Relaxed structures: LiMnAs

One point defect at a time was put into LiMnAs: Mn vacancy; Li-on-As antisite. The perfect cell has 24 atoms. Its lattice was held, and the atoms relaxed.

A neutral Mn vacancy in LiMnAs (P4/nmm), 24-atom cell, spin-polarized, relaxed in PBEsol (VASP):
{"group": "I-4m2", "cell": {"a": 7.358, "c": 12.709}, "sites": [["As", "8i", 0, 0.2457, 0.1264], ["As", "8i", 0, 0.2496, 0.6398], ["Li", "8i", 0, 0.243, 0.4241], ["Li", "8i", 0, 0.2581, 0.9165], ["Mn", "2c", 0, 0.5, 0.25], ["Mn", "4e", 0, 0, 0.2481], ["Mn", "8h", 0.2436, 0.2564, 0.25]]}

A neutral Li-on-As antisite in LiMnAs (P4/nmm), 24-atom cell, spin-polarized, relaxed in PBEsol (VASP):
{"group": "I4mm", "cell": {"a": 7.358, "c": 12.709}, "sites": [["As", "2a", 0, 0, 0.8812], ["As", "4b", 0, 0.5, 0.3815], ["As", "8c", 0.245, 0.245, 0.1236], ["Li", "2a", 0, 0, 0.1531], ["Li", "2a", 0, 0, 0.3547], ["Li", "2a", 0, 0, 0.6707], ["Li", "4b", 0, 0.5, 0.1735], ["Li", "8c", 0.2375, 0.2375, 0.8297], ["Mn", "8d", 0, 0.248, 0.5035], ["Mn", "8d", 0, 0.25, 0.0007]]}
